Relaxed structures from a DFT study of interstitial Mn in Ge (Fd-3m)

They can include metastable forms and reference structures, such as a clean host or a free molecule. Learned potentials proposed many of the starting structures, and made any amorphous part.

A periodic cell (Ge128Mn, charge +1, atomic moments summing to 3.8 μB), relaxed in r2SCAN:
129
Lattice="11.353 -11.353 0 11.353 0 11.353 0 -11.353 11.353" pbc="T T T"
Ge 10.642 -9.221 2.133
Ge 7.811 -6.389 2.133
Ge 4.958 -3.548 2.131
Ge 2.129 -0.718 2.13
Ge 12.059 -13.483 3.55
Ge 9.226 -10.637 3.551
Ge 6.392 -7.801 3.551
Ge 3.545 -4.971 3.551
Ge 4.911 -0.766 4.922
Ge 10.643 -12.062 4.966
Ge 7.81 -9.22 4.969
Ge 13.476 -9.222 4.965
Ge 4.969 -6.387 4.966
Ge 10.647 -6.383 4.966
Ge 2.118 -3.56 4.967
Ge 7.809 -3.553 4.966
Ge 12.059 -16.323 6.403
Ge 9.222 -13.475 6.385
Ge 14.88 -13.501 6.403
Ge 6.39 -10.638 6.384
Ge 12.057 -10.637 6.381
Ge 3.553 -7.805 6.385
Ge 9.227 -7.8 6.381
Ge 6.392 -4.971 6.38
Ge 10.649 -14.885 7.806
Ge 7.808 -12.056 7.803
Ge 13.475 -12.053 7.802
Ge 4.973 -9.222 7.803
Ge 10.641 -9.222 7.801
Ge 16.31 -9.224 7.807
Ge 2.145 -6.381 7.806
Ge 7.808 -6.388 7.802
Ge 13.478 -6.386 7.8
Ge 4.976 -3.557 7.801
Ge 10.644 -3.552 7.801
Ge 7.805 -0.722 7.81
Ge 12.081 -19.137 9.238
Ge 9.242 -16.302 9.236
Ge 14.907 -16.312 9.227
Ge 6.39 -13.474 9.22
Ge 12.069 -13.474 9.228
Ge 17.729 -13.483 9.228
Ge 14.902 -10.65 9.229
Ge 3.553 -10.638 9.22
Ge 9.226 -10.64 9.22
Ge 6.388 -7.801 9.22
Ge 12.059 -7.803 9.216
Ge 9.226 -4.969 9.216
Ge 10.649 -17.734 10.649
Ge 7.807 -14.891 10.643
Ge 13.483 -14.9 10.643
Ge 4.969 -12.06 10.64
Ge 10.645 -12.058 10.639
Ge 16.318 -12.066 10.646
Ge 2.138 -9.223 10.643
Ge 7.807 -9.222 10.635
Ge 13.478 -9.222 10.634
Ge 4.971 -6.384 10.639
Ge 10.644 -6.387 10.639
Ge 7.808 -3.553 10.634
Ge 13.48 -3.55 10.65
Ge 19.154 -9.233 10.651
Ge 16.26 -6.334 10.707
Ge 10.695 -0.771 10.704
Ge 12.076 -21.982 12.074
Ge 9.229 -19.153 12.058
Ge 14.902 -19.149 12.056
Ge 6.401 -16.305 12.077
Ge 12.066 -16.315 12.063
Ge 17.733 -16.312 12.054
Ge 3.55 -13.478 12.057
Ge 9.231 -13.478 12.058
Ge 14.898 -13.483 12.061
Ge 20.56 -13.502 12.083
Ge 6.389 -10.639 12.052
Ge 12.071 -10.648 12.054
Ge 17.729 -10.65 12.063
Ge 9.223 -7.805 12.054
Ge 14.879 -7.822 12.083
Ge 12.058 -4.971 12.062
Ge 13.485 -17.737 13.479
Ge 10.646 -14.899 13.479
Ge 16.322 -14.896 13.479
Ge 7.806 -12.063 13.469
Ge 13.487 -12.062 13.48
Ge 19.161 -12.053 13.487
Ge 4.965 -9.224 13.467
Ge 10.649 -9.227 13.465
Ge 16.33 -9.221 13.489
Ge 7.803 -6.382 13.466
Ge 13.469 -6.386 13.493
Ge 10.645 -3.559 13.491
Ge 14.89 -21.983 14.887
Ge 12.063 -19.149 14.897
Ge 17.72 -19.14 14.877
Ge 9.232 -16.318 14.897
Ge 14.899 -16.313 14.893
Ge 20.56 -16.321 14.9
Ge 6.399 -13.491 14.888
Ge 12.067 -13.483 14.893
Ge 17.734 -13.471 14.895
Ge 9.243 -10.659 14.878
Ge 14.909 -10.646 14.893
Ge 12.059 -7.823 14.903
Ge 7.796 -9.233 16.241
Ge 16.315 -17.733 16.313
Ge 13.486 -14.896 16.317
Ge 19.157 -14.886 16.314
Ge 10.65 -12.068 16.313
Ge 16.325 -12.056 16.321
Ge 13.498 -9.226 16.314
Ge 10.655 -6.373 16.306
Ge 17.696 -22.039 17.647
Ge 14.9 -19.151 17.728
Ge 20.59 -19.153 17.727
Ge 12.066 -16.315 17.729
Ge 17.721 -16.299 17.72
Ge 9.231 -13.48 17.729
Ge 14.903 -13.476 17.732
Ge 12.083 -10.659 17.716
Mn 19.153 -20.587 19.188
Ge 19.144 -17.67 19.168
Ge 16.32 -14.888 19.158
Ge 13.493 -12.061 19.157
Ge 10.724 -9.24 19.171
Ge 20.678 -22.048 20.624
Ge 17.683 -19.064 20.63
Ge 14.888 -16.307 20.562
Ge 12.075 -13.492 20.561

A periodic cell (Ge128Mn, atomic moments summing to 3.2 μB), relaxed in r2SCAN:
129
Lattice="11.353 -11.353 0 11.353 0 11.353 0 -11.353 11.353" pbc="T T T"
Ge 10.631 -9.22 2.126
Ge 7.808 -6.401 2.127
Ge 2.138 -0.713 2.148
Ge 4.965 -3.538 2.151
Ge 12.06 -13.48 3.559
Ge 9.224 -10.641 3.552
Ge 6.387 -7.806 3.553
Ge 3.549 -4.969 3.559
Ge 10.642 -12.059 4.975
Ge 7.807 -9.225 4.971
Ge 13.471 -9.22 4.962
Ge 4.971 -6.39 4.975
Ge 10.642 -6.388 4.965
Ge 7.81 -3.562 4.96
Ge 2.13 -3.549 4.974
Ge 4.953 -0.722 4.975
Ge 12.067 -16.314 6.405
Ge 9.219 -13.477 6.388
Ge 14.894 -13.487 6.406
Ge 6.385 -10.643 6.385
Ge 12.061 -10.638 6.389
Ge 3.549 -7.81 6.387
Ge 9.225 -7.804 6.386
Ge 6.392 -4.97 6.388
Ge 10.642 -14.891 7.809
Ge 7.803 -12.059 7.809
Ge 13.474 -12.061 7.811
Ge 4.969 -9.229 7.806
Ge 10.644 -9.221 7.807
Ge 16.276 -9.204 7.824
Ge 2.139 -6.388 7.809
Ge 7.81 -6.389 7.809
Ge 13.478 -6.384 7.803
Ge 4.97 -3.559 7.809
Ge 10.645 -3.553 7.803
Ge 7.826 -0.767 7.82
Ge 12.073 -19.148 9.233
Ge 9.231 -16.309 9.232
Ge 14.903 -16.322 9.227
Ge 6.383 -13.478 9.224
Ge 12.057 -13.476 9.227
Ge 17.73 -13.493 9.233
Ge 3.549 -10.645 9.225
Ge 9.224 -10.64 9.223
Ge 14.891 -10.649 9.233
Ge 6.386 -7.807 9.222
Ge 12.06 -7.801 9.224
Ge 9.227 -4.968 9.225
Ge 10.643 -17.74 10.642
Ge 7.806 -14.896 10.642
Ge 13.482 -14.9 10.637
Ge 4.965 -12.066 10.648
Ge 10.64 -12.061 10.644
Ge 16.324 -12.06 10.641
Ge 2.134 -9.225 10.644
Ge 7.804 -9.227 10.643
Ge 13.475 -9.225 10.642
Ge 19.157 -9.225 10.593
Ge 4.969 -6.391 10.643
Ge 10.643 -6.388 10.649
Ge 7.805 -3.555 10.643
Ge 16.262 -6.33 10.722
Ge 13.48 -3.55 10.658
Ge 10.694 -0.762 10.715
Ge 9.216 -19.164 12.036
Ge 17.744 -10.635 12.04
Ge 12.082 -21.982 12.087
Ge 14.897 -19.156 12.058
Ge 6.4 -16.296 12.089
Ge 12.064 -16.317 12.053
Ge 17.733 -16.318 12.056
Ge 3.549 -13.48 12.07
Ge 9.226 -13.484 12.058
Ge 14.901 -13.48 12.051
Ge 20.562 -13.504 12.088
Ge 6.385 -10.644 12.062
Ge 12.065 -10.647 12.056
Ge 9.22 -7.808 12.062
Ge 14.875 -7.82 12.089
Ge 12.057 -4.971 12.071
Ge 13.478 -17.739 13.476
Ge 10.646 -14.906 13.475
Ge 16.318 -14.897 13.474
Ge 7.809 -12.068 13.474
Ge 13.487 -12.066 13.474
Ge 19.157 -12.049 13.48
Ge 4.963 -9.223 13.474
Ge 10.649 -9.229 13.471
Ge 16.334 -9.226 13.481
Ge 7.802 -6.381 13.472
Ge 13.47 -6.385 13.504
Ge 10.646 -3.559 13.503
Ge 14.905 -21.984 14.908
Ge 12.054 -19.153 14.891
Ge 17.72 -19.139 14.879
Ge 9.227 -16.328 14.888
Ge 14.896 -16.314 14.889
Ge 20.564 -16.327 14.91
Ge 6.398 -13.473 14.91
Ge 12.067 -13.486 14.888
Ge 17.734 -13.473 14.888
Ge 9.243 -10.66 14.88
Ge 14.91 -10.647 14.887
Ge 12.052 -7.819 14.911
Ge 7.805 -9.226 16.234
Ge 16.313 -17.732 16.313
Ge 13.483 -14.901 16.317
Ge 19.155 -14.887 16.313
Ge 10.652 -12.073 16.311
Ge 16.323 -12.061 16.317
Ge 13.496 -9.231 16.311
Ge 10.654 -6.376 16.33
Ge 17.745 -21.995 17.715
Ge 20.57 -19.168 17.722
Ge 14.89 -19.148 17.725
Ge 12.061 -16.319 17.732
Ge 17.729 -16.307 17.722
Ge 9.234 -13.495 17.72
Ge 14.9 -13.479 17.732
Ge 12.076 -10.655 17.72
Mn 19.15 -20.587 19.246
Ge 19.137 -17.693 19.176
Ge 16.32 -14.895 19.156
Ge 13.486 -12.065 19.158
Ge 10.702 -9.245 19.171
Ge 20.677 -22.095 20.597
Ge 17.637 -19.054 20.614
Ge 14.889 -16.307 20.572
Ge 12.07 -13.491 20.573

A periodic cell (Ge128Mn, charge +2, atomic moments summing to 4.5 μB), relaxed in r2SCAN:
129
Lattice="11.353 -11.353 0 11.353 0 11.353 0 -11.353 11.353" pbc="T T T"
Ge 10.644 -9.227 2.143
Ge 7.804 -6.386 2.144
Ge 4.959 -3.547 2.131
Ge 2.131 -0.719 2.131
Ge 12.059 -13.479 3.552
Ge 9.221 -10.64 3.556
Ge 6.388 -7.807 3.555
Ge 3.55 -4.97 3.552
Ge 4.908 -0.767 4.908
Ge 10.642 -12.061 4.968
Ge 7.806 -9.224 4.973
Ge 13.468 -9.226 4.969
Ge 4.969 -6.388 4.968
Ge 10.64 -6.388 4.971
Ge 7.803 -3.561 4.969
Ge 2.128 -3.549 4.962
Ge 12.075 -16.307 6.404
Ge 9.223 -13.472 6.388
Ge 14.887 -13.494 6.404
Ge 6.387 -10.642 6.385
Ge 12.053 -10.641 6.387
Ge 3.556 -7.806 6.387
Ge 9.223 -7.805 6.386
Ge 6.387 -4.975 6.388
Ge 10.643 -14.889 7.804
Ge 7.807 -12.055 7.804
Ge 13.469 -12.062 7.804
Ge 4.976 -9.222 7.804
Ge 10.636 -9.226 7.804
Ge 16.268 -9.223 7.804
Ge 2.141 -6.388 7.803
Ge 7.804 -6.393 7.804
Ge 13.466 -6.387 7.808
Ge 4.969 -3.56 7.804
Ge 10.643 -3.563 7.809
Ge 7.807 -0.76 7.805
Ge 12.078 -19.142 9.242
Ge 9.241 -16.304 9.242
Ge 14.901 -16.32 9.23
Ge 6.39 -13.471 9.221
Ge 12.06 -13.479 9.231
Ge 17.722 -13.496 9.242
Ge 14.886 -10.66 9.241
Ge 3.558 -10.638 9.22
Ge 9.223 -10.642 9.223
Ge 6.385 -7.803 9.224
Ge 12.053 -7.81 9.221
Ge 9.22 -4.976 9.221
Ge 7.802 -14.889 10.644
Ge 13.482 -14.901 10.642
Ge 4.969 -12.061 10.64
Ge 10.64 -12.059 10.641
Ge 2.142 -9.228 10.644
Ge 7.805 -9.224 10.636
Ge 13.47 -9.223 10.645
Ge 4.969 -6.388 10.642
Ge 10.642 -6.388 10.64
Ge 7.808 -3.561 10.644
Ge 10.65 -17.734 10.651
Ge 16.314 -12.069 10.652
Ge 19.159 -9.224 10.695
Ge 16.254 -6.322 10.707
Ge 13.482 -3.548 10.654
Ge 10.709 -0.776 10.709
Ge 12.078 -21.979 12.08
Ge 9.241 -19.141 12.08
Ge 14.901 -19.15 12.062
Ge 6.403 -16.304 12.079
Ge 12.067 -16.314 12.065
Ge 17.73 -16.32 12.062
Ge 3.553 -13.477 12.058
Ge 9.231 -13.48 12.062
Ge 14.895 -13.486 12.066
Ge 20.559 -13.498 12.08
Ge 12.061 -10.651 12.062
Ge 17.723 -10.66 12.079
Ge 6.388 -10.64 12.051
Ge 9.222 -7.807 12.052
Ge 14.884 -7.823 12.08
Ge 12.058 -4.972 12.058
Ge 13.481 -17.739 13.481
Ge 10.645 -14.901 13.481
Ge 16.32 -14.9 13.482
Ge 7.801 -12.062 13.469
Ge 13.483 -12.063 13.482
Ge 19.161 -12.063 13.497
Ge 4.968 -9.228 13.469
Ge 10.643 -9.222 13.47
Ge 16.321 -9.223 13.496
Ge 7.808 -6.387 13.468
Ge 13.479 -6.378 13.485
Ge 10.652 -3.551 13.484
Ge 14.885 -21.976 14.887
Ge 12.06 -19.148 14.902
Ge 17.721 -19.14 14.882
Ge 9.233 -16.318 14.901
Ge 14.895 -16.314 14.893
Ge 20.557 -16.306 14.887
Ge 6.404 -13.496 14.888
Ge 12.067 -13.485 14.894
Ge 17.729 -13.48 14.902
Ge 9.241 -10.661 14.882
Ge 14.902 -10.652 14.903
Ge 12.075 -7.823 14.889
Ge 16.313 -17.732 16.312
Ge 13.482 -14.901 16.318
Ge 19.16 -14.888 16.322
Ge 10.65 -12.069 16.314
Ge 16.322 -12.061 16.326
Ge 7.805 -9.225 16.266
Ge 13.495 -9.223 16.322
Ge 10.698 -6.331 16.265
Ge 17.682 -22.053 17.673
Ge 14.883 -19.138 17.721
Ge 20.63 -19.105 17.68
Ge 12.062 -16.319 17.729
Ge 17.719 -16.302 17.721
Ge 9.243 -13.498 17.722
Ge 14.9 -13.483 17.731
Ge 12.079 -10.662 17.723
Mn 19.147 -20.586 19.204
Ge 19.157 -17.687 19.158
Ge 16.321 -14.887 19.163
Ge 13.497 -12.063 19.163
Ge 10.695 -9.225 19.158
Ge 20.651 -22.066 20.642
Ge 17.669 -19.085 20.641
Ge 14.883 -16.303 20.557
Ge 12.079 -13.499 20.558

A periodic cell (Ge128Mn, atomic moments summing to 3.1 μB), relaxed in r2SCAN:
129
Lattice="11.353 -11.353 0 11.353 0 11.353 0 -11.353 11.353" pbc="T T T"
Ge 10.672 -9.213 2.097
Ge 7.805 -6.381 2.137
Ge 4.978 -3.545 2.122
Ge 2.137 -0.709 2.123
Ge 12.091 -13.51 3.542
Ge 9.321 -10.742 3.457
Ge 3.558 -4.979 3.528
Ge 6.424 -7.845 3.555
Ge 7.923 -9.344 4.833
Ge 10.681 -12.103 4.972
Ge 13.475 -9.222 4.967
Ge 4.945 -6.367 5.004
Ge 10.616 -6.394 4.976
Ge 2.15 -3.571 4.968
Ge 7.805 -3.534 4.961
Ge 4.961 -0.707 4.971
Ge 12.046 -16.298 6.394
Ge 9.213 -13.476 6.392
Ge 14.881 -13.469 6.392
Ge 6.426 -10.613 6.368
Ge 12.056 -10.637 6.391
Mn 6.463 -7.897 6.399
Ge 9.193 -7.851 6.368
Ge 3.454 -7.784 6.421
Ge 6.362 -4.879 6.419
Ge 10.633 -14.881 7.803
Ge 13.465 -12.055 7.802
Ge 7.807 -12.043 7.797
Ge 10.626 -9.229 7.798
Ge 16.312 -9.223 7.808
Ge 13.474 -6.386 7.805
Ge 2.094 -6.344 7.825
Ge 4.928 -3.515 7.825
Ge 10.645 -3.544 7.792
Ge 7.799 -0.706 7.807
Ge 4.923 -9.164 7.853
Ge 7.748 -6.345 7.853
Ge 12.058 -19.153 9.233
Ge 9.23 -16.316 9.228
Ge 14.881 -16.3 9.246
Ge 6.397 -13.479 9.221
Ge 12.05 -13.469 9.234
Ge 17.734 -13.478 9.234
Ge 3.551 -10.666 9.229
Ge 14.897 -10.651 9.227
Ge 9.217 -10.638 9.234
Ge 12.059 -7.817 9.222
Ge 9.248 -4.971 9.229
Ge 6.358 -7.78 9.336
Ge 10.64 -17.735 10.649
Ge 7.812 -14.898 10.639
Ge 4.986 -12.067 10.644
Ge 16.317 -12.059 10.649
Ge 2.145 -9.217 10.628
Ge 13.48 -9.234 10.639
Ge 19.155 -9.222 10.64
Ge 10.649 -6.405 10.645
Ge 16.317 -6.386 10.645
Ge 7.798 -3.566 10.627
Ge 13.483 -3.548 10.636
Ge 10.646 -0.713 10.637
Ge 13.465 -14.884 10.657
Ge 10.635 -12.054 10.653
Ge 7.807 -9.225 10.661
Ge 4.934 -6.348 10.685
Ge 12.082 -21.997 12.045
Ge 20.578 -13.504 12.044
Ge 9.216 -19.154 12.066
Ge 14.885 -19.151 12.081
Ge 6.39 -16.319 12.062
Ge 12.051 -16.312 12.076
Ge 17.732 -16.3 12.085
Ge 3.55 -13.482 12.061
Ge 9.214 -13.474 12.073
Ge 14.892 -13.47 12.076
Ge 6.384 -10.639 12.074
Ge 12.054 -10.634 12.073
Ge 17.735 -10.637 12.066
Ge 9.218 -7.803 12.075
Ge 14.898 -7.813 12.063
Ge 12.064 -4.969 12.06
Ge 19.147 -12.094 13.449
Ge 13.466 -17.733 13.492
Ge 10.635 -14.891 13.488
Ge 16.314 -14.882 13.493
Ge 7.798 -12.053 13.489
Ge 13.471 -12.053 13.488
Ge 4.962 -9.219 13.485
Ge 10.635 -9.215 13.488
Ge 16.316 -9.226 13.491
Ge 7.799 -6.38 13.486
Ge 13.479 -6.398 13.474
Ge 10.644 -3.557 13.476
Ge 14.898 -21.993 14.908
Ge 12.051 -19.153 14.916
Ge 17.733 -19.152 14.909
Ge 9.219 -16.316 14.91
Ge 14.897 -16.317 14.904
Ge 20.574 -16.317 14.908
Ge 6.383 -13.474 14.906
Ge 12.057 -13.476 14.912
Ge 17.733 -13.471 14.917
Ge 9.219 -10.637 14.909
Ge 14.896 -10.639 14.911
Ge 12.054 -7.801 14.906
Ge 16.314 -17.734 16.324
Ge 13.48 -14.9 16.317
Ge 19.155 -14.895 16.32
Ge 10.636 -12.054 16.321
Ge 16.329 -12.035 16.328
Ge 7.799 -9.218 16.323
Ge 13.467 -9.222 16.313
Ge 10.641 -6.379 16.324
Ge 17.733 -21.992 17.746
Ge 14.894 -19.156 17.745
Ge 20.572 -19.152 17.746
Ge 12.057 -16.324 17.736
Ge 17.736 -16.314 17.745
Ge 9.219 -13.474 17.742
Ge 14.905 -13.477 17.735
Ge 12.056 -10.638 17.742
Ge 13.479 -12.064 19.144
Ge 19.155 -17.732 19.161
Ge 16.319 -14.893 19.158
Ge 10.64 -9.218 19.159
Ge 20.577 -21.996 20.582
Ge 17.734 -19.155 20.581
Ge 14.901 -16.321 20.577
Ge 12.064 -13.481 20.573

A periodic cell (Ge128Mn, atomic moments summing to 2.9 μB), relaxed in r2SCAN:
129
Lattice="11.353 -11.353 0 11.353 0 11.353 0 -11.353 11.353" pbc="T T T"
Ge 10.637 -9.226 2.129
Ge 7.806 -6.387 2.127
Ge 4.965 -3.547 2.127
Ge 2.125 -0.709 2.125
Ge 6.386 -7.807 3.548
Ge 12.06 -13.477 3.553
Ge 9.22 -10.64 3.552
Ge 3.547 -4.967 3.551
Ge 10.64 -12.055 4.965
Ge 7.802 -9.222 4.97
Ge 13.483 -9.234 4.975
Ge 4.967 -6.388 4.96
Ge 10.634 -6.368 4.978
Ge 2.127 -3.547 4.963
Ge 7.792 -3.545 4.971
Ge 4.961 -0.707 4.965
Ge 12.063 -16.318 6.388
Ge 9.226 -13.475 6.392
Ge 14.898 -13.482 6.388
Ge 6.382 -10.64 6.395
Ge 12.059 -10.644 6.396
Ge 3.552 -7.813 6.379
Ge 9.221 -7.802 6.395
Ge 6.387 -4.973 6.384
Ge 10.64 -14.9 7.8
Ge 7.804 -12.058 7.808
Ge 13.482 -12.06 7.804
Ge 4.964 -9.221 7.809
Ge 10.64 -9.222 7.81
Ge 16.326 -9.219 7.798
Ge 2.136 -6.395 7.78
Ge 7.802 -6.384 7.81
Ge 13.484 -6.382 7.802
Ge 4.972 -3.555 7.785
Ge 10.64 -3.538 7.808
Ge 7.807 -0.711 7.796
Ge 12.081 -19.167 9.212
Ge 9.215 -16.317 9.217
Ge 14.906 -16.331 9.187
Ge 6.387 -13.486 9.226
Ge 12.031 -13.453 9.222
Ge 17.747 -13.499 9.213
Ge 3.549 -10.657 9.219
Ge 9.22 -10.64 9.236
Ge 14.9 -10.631 9.216
Ge 6.382 -7.803 9.235
Ge 12.069 -7.804 9.226
Ge 9.237 -4.969 9.219
Ge 13.473 -14.897 10.542
Ge 10.626 -17.767 10.605
Ge 7.802 -14.904 10.641
Ge 4.966 -12.069 10.637
Ge 16.347 -12.044 10.604
Ge 2.135 -9.242 10.627
Ge 13.485 -9.221 10.643
Ge 19.161 -9.227 10.64
Ge 4.96 -6.379 10.648
Ge 10.652 -6.383 10.636
Ge 16.323 -6.388 10.639
Ge 7.824 -3.554 10.627
Ge 13.482 -3.546 10.64
Ge 10.641 -0.706 10.645
Ge 10.633 -12.052 10.669
Ge 7.802 -9.22 10.65
Ge 12.062 -21.992 12.065
Ge 9.222 -19.164 12.064
Ge 14.91 -19.199 12.051
Ge 6.384 -16.322 12.068
Ge 11.953 -16.344 12.071
Ge 17.781 -16.329 12.051
Ge 3.546 -13.481 12.065
Ge 9.201 -13.476 12.072
Ge 20.574 -13.481 12.064
Ge 14.922 -13.37 12.067
Ge 6.388 -10.657 12.06
Ge 12.054 -10.62 12.074
Ge 17.743 -10.641 12.063
Ge 9.236 -7.804 12.059
Ge 14.903 -7.802 12.067
Ge 12.065 -4.964 12.064
Mn 14.189 -15.607 12.77
Ge 13.461 -17.849 13.475
Ge 10.601 -14.892 13.49
Ge 16.43 -14.876 13.47
Ge 7.794 -12.061 13.484
Ge 19.159 -12.057 13.481
Ge 13.472 -12.021 13.49
Ge 4.974 -9.246 13.47
Ge 10.641 -9.209 13.483
Ge 16.319 -9.226 13.479
Ge 7.827 -6.391 13.471
Ge 13.481 -6.384 13.48
Ge 10.645 -3.543 13.477
Ge 14.898 -21.997 14.902
Ge 12.036 -19.175 14.939
Ge 17.75 -19.168 14.875
Ge 9.205 -16.314 14.916
Ge 20.579 -16.315 14.902
Ge 6.378 -13.481 14.907
Ge 12.068 -13.488 14.893
Ge 17.754 -13.454 14.938
Ge 9.229 -10.646 14.894
Ge 14.894 -10.627 14.914
Ge 12.061 -7.796 14.908
Ge 14.904 -16.325 14.999
Ge 16.349 -17.767 16.32
Ge 19.169 -14.899 16.326
Ge 10.647 -12.065 16.309
Ge 16.301 -12.053 16.331
Ge 7.809 -9.227 16.308
Ge 13.477 -9.214 16.32
Ge 10.641 -6.379 16.318
Ge 13.471 -14.889 16.355
Ge 17.742 -21.995 17.735
Ge 14.9 -19.159 17.741
Ge 20.578 -19.161 17.735
Ge 17.743 -16.319 17.739
Ge 9.226 -13.482 17.734
Ge 12.063 -10.647 17.734
Ge 12.054 -16.311 17.76
Ge 14.895 -13.476 17.76
Ge 19.158 -17.741 19.149
Ge 10.646 -9.227 19.149
Ge 16.322 -14.903 19.155
Ge 13.475 -12.06 19.159
Ge 20.579 -21.998 20.575
Ge 17.746 -19.16 20.579
Ge 14.903 -16.32 20.581
Ge 12.061 -13.478 20.585

A periodic cell (Ge54Mn, charge +2, net moment 5 μB), relaxed in HSE06:
55
Lattice="8.5147 -8.5147 0 8.5147 0 8.5147 0 -8.5147 8.5147" pbc="T T T"
Ge 7.797 -6.384 2.133
Ge 4.969 -3.555 2.133
Ge 2.064 -0.774 2.065
Ge 9.223 -10.645 3.594
Ge 6.382 -7.801 3.551
Ge 3.553 -4.971 3.551
Ge 7.792 -9.213 4.961
Ge 4.968 -6.386 4.953
Ge 10.596 -6.391 4.962
Ge 2.141 -3.56 4.96
Ge 7.797 -3.555 4.958
Ge 4.962 -0.754 4.961
Ge 9.233 -13.464 6.407
Ge 12.043 -10.651 6.406
Ge 6.404 -10.636 6.406
Ge 3.554 -7.8 6.377
Ge 9.215 -7.824 6.407
Ge 6.381 -4.971 6.376
Ge 7.814 -12.054 7.805
Ge 4.967 -9.213 7.783
Ge 10.634 -9.233 7.806
Ge 2.141 -6.387 7.784
Ge 7.792 -6.386 7.783
Ge 4.967 -3.56 7.783
Ge 13.481 -6.387 7.859
Ge 10.584 -3.492 7.865
Ge 7.862 -0.769 7.866
Ge 9.228 -16.279 9.226
Ge 6.408 -13.459 9.237
Ge 12.048 -13.467 9.216
Ge 3.588 -10.64 9.225
Ge 9.224 -10.643 9.237
Ge 14.859 -10.648 9.227
Ge 6.4 -7.82 9.215
Ge 12.04 -7.828 9.238
Ge 9.22 -5.01 9.227
Ge 10.642 -12.061 10.632
Ge 7.807 -9.225 10.632
Ge 13.48 -9.217 10.649
Ge 4.968 -6.386 10.587
Ge 10.652 -6.388 10.65
Ge 7.866 -3.488 10.581
Ge 11.999 -16.383 11.982
Ge 9.22 -13.465 12.05
Ge 14.962 -13.421 11.991
Ge 6.403 -10.646 12.05
Ge 12.046 -10.64 12.051
Ge 9.23 -7.822 12.052
Mn 13.468 -14.914 13.542
Ge 13.486 -12.019 13.475
Ge 10.653 -9.217 13.475
Ge 7.851 -6.383 13.476
Ge 9.225 -10.643 14.87
Ge 14.977 -16.391 14.969
Ge 11.992 -13.406 14.969

A periodic cell (Ge54Mn, charge +1, net moment 4 μB), relaxed in HSE06:
55
Lattice="8.5147 -8.5147 0 8.5147 0 8.5147 0 -8.5147 8.5147" pbc="T T T"
Ge 7.8 -6.38 2.13
Ge 4.972 -3.552 2.13
Ge 2.071 -0.766 2.089
Ge 6.385 -7.803 3.55
Ge 3.551 -4.968 3.55
Ge 9.208 -10.659 3.58
Ge 7.802 -9.212 4.964
Ge 4.967 -6.386 4.955
Ge 10.639 -6.387 4.965
Ge 2.14 -3.551 4.964
Ge 7.799 -3.553 4.953
Ge 4.967 -0.711 4.966
Ge 9.234 -13.465 6.403
Ge 6.403 -10.632 6.406
Ge 12.057 -10.636 6.393
Ge 3.55 -7.803 6.381
Ge 9.232 -7.812 6.394
Ge 6.384 -4.969 6.379
Ge 7.807 -12.06 7.807
Ge 4.967 -9.217 7.791
Ge 10.64 -9.229 7.801
Ge 2.136 -6.386 7.789
Ge 7.803 -6.388 7.781
Ge 13.48 -6.391 7.805
Ge 4.965 -3.549 7.781
Ge 10.586 -3.511 7.865
Ge 7.848 -0.772 7.867
Ge 9.228 -16.294 9.231
Ge 6.389 -13.477 9.225
Ge 12.049 -13.466 9.209
Ge 14.867 -10.662 9.247
Ge 3.573 -10.641 9.23
Ge 9.225 -10.643 9.23
Ge 6.402 -7.82 9.209
Ge 12.055 -7.813 9.221
Ge 9.208 -5.003 9.245
Ge 10.641 -12.062 10.633
Ge 7.806 -9.228 10.633
Ge 13.475 -9.213 10.642
Ge 4.962 -6.393 10.561
Ge 10.654 -6.393 10.643
Ge 7.812 -3.544 10.632
Ge 12.024 -16.36 11.966
Ge 14.896 -13.48 12.05
Ge 9.23 -13.475 12.061
Ge 6.391 -10.637 12.061
Ge 12.046 -10.634 12.052
Ge 9.231 -7.821 12.053
Mn 13.481 -14.902 13.515
Ge 13.478 -11.992 13.477
Ge 10.644 -9.222 13.476
Ge 7.867 -6.394 13.481
Ge 9.222 -10.649 14.885
Ge 15 -16.378 14.961
Ge 12.012 -13.381 14.954

A periodic cell (Ge54Mn, net moment 3 μB), relaxed in HSE06:
55
Lattice="8.5147 -8.5147 0 8.5147 0 8.5147 0 -8.5147 8.5147" pbc="T T T"
Ge 7.796 -6.369 2.123
Ge 4.982 -3.558 2.124
Ge 2.122 -0.714 2.136
Ge 6.385 -7.803 3.547
Ge 3.548 -4.969 3.547
Ge 9.219 -10.648 3.57
Ge 7.799 -9.219 4.966
Ge 4.967 -6.386 4.957
Ge 10.605 -6.347 4.959
Ge 2.133 -3.555 4.966
Ge 7.809 -3.542 4.955
Ge 4.998 -0.751 4.957
Ge 9.22 -13.486 6.39
Ge 6.383 -10.645 6.391
Ge 12.064 -10.641 6.39
Ge 3.545 -7.807 6.38
Ge 9.229 -7.803 6.388
Ge 6.39 -4.964 6.38
Ge 13.487 -6.38 7.737
Ge 7.801 -12.066 7.791
Ge 4.964 -9.225 7.788
Ge 10.653 -9.216 7.791
Ge 2.127 -6.388 7.788
Ge 7.806 -6.387 7.787
Ge 4.967 -3.548 7.788
Ge 10.585 -3.495 7.884
Ge 7.858 -0.77 7.884
Ge 6.378 -13.488 9.204
Ge 12.049 -13.47 9.202
Ge 9.227 -10.64 9.206
Ge 6.398 -7.82 9.201
Ge 12.078 -7.792 9.201
Ge 9.239 -16.293 9.255
Ge 14.871 -10.665 9.26
Ge 3.574 -10.627 9.257
Ge 9.205 -4.998 9.258
Ge 4.968 -6.386 10.546
Ge 10.641 -12.055 10.62
Ge 7.811 -9.228 10.619
Ge 13.467 -9.213 10.637
Ge 10.655 -6.403 10.637
Ge 7.798 -3.558 10.657
Ge 12.076 -16.306 12.038
Ge 9.223 -13.457 12.055
Ge 14.875 -13.51 12.057
Ge 6.407 -10.643 12.054
Ge 12.042 -10.639 12.057
Ge 9.23 -7.829 12.057
Ge 13.455 -12.019 13.47
Ge 10.641 -9.229 13.47
Ge 7.847 -6.421 13.472
Mn 13.469 -14.915 13.556
Ge 9.225 -10.643 14.902
Ge 15.009 -16.431 14.953
Ge 11.96 -13.367 14.954
